Trigonal CdSnZnSe3 from first principles

The starting structure is that of CdSe (Fm-3m), with 1/3 of the Cd replaced by Sn and 1/3 of the Cd replaced by Zn in one ordered arrangement.

VASP relaxed the cell in PBEsol, with PBE PAW potentials (Zn, Se, Cd, Sn_d), a 450 eV cutoff, Gaussian smearing of 0.1 eV. A copy was also relaxed with the machine-learned potential PET-OMat-S, r2SCAN (GPAW) and rMS-RPBEl (VASP).

Computing times, on virtual CPUs of a shared Intel Xeon server
Method | k-points | One run
PBEsol (VASP) | 11×11×4 | not given
r2SCAN (GPAW) | 11×11×4 | 2.4 min on 6 CPUs
rMS-RPBEl (VASP) | 11×11×4 | not given
HSE06 (VASP) | 10×10×4 | not given
PET-OMat-S | n/a | under 1 s on 1 CPU
One run is the wall time to compute the 6-atom cell from scratch, at fixed geometry with those k-points, plus any analysis of its bands, orbitals and charges, which differs between methods. HSE06 (VASP) takes its exact exchange from every second k-point along each axis.

A machine-learned potential finds that this structure, once disturbed, distorts and gains at least 115 meV per atom. rMS-RPBEl is a regularised meta-GGA “made simple”, meant for molecules on metals. The density of states is a broadened average over interpolated bands, and can be 20% or more from the value at the Fermi level itself.

Method | Formation energy (eV/atom) | Volume per atom (Å³) | Density of states at E_F (states/eV per atom)
PBEsol | −0.437 | 22.16 | 0.13
PET-OMat-S | −0.425 | 23.56 | n/a
r2SCAN | −0.513 | 22.81 | 0.09
rMS-RPBEl | −0.329 | 23.13 | 0.11

It has no band gap in PBEsol. It has none in HSE06 either.

At 0 K, PET-OMat-S finds it unstable, with imaginary vibration at the zone centre (down to 35i cm⁻¹).

Trigonal, P3m1 (No. 156), with a = 3.969 Å, c = 9.747 Å
Zn 1a (0, 0, 0.005)
Se 1b (1/3, 2/3, 0.862), 1a (0, 0, 0.489), 1c (2/3, 1/3, 0.151)
Cd 1b (1/3, 2/3, 0.319)
Sn 1c (2/3, 1/3, 0.674)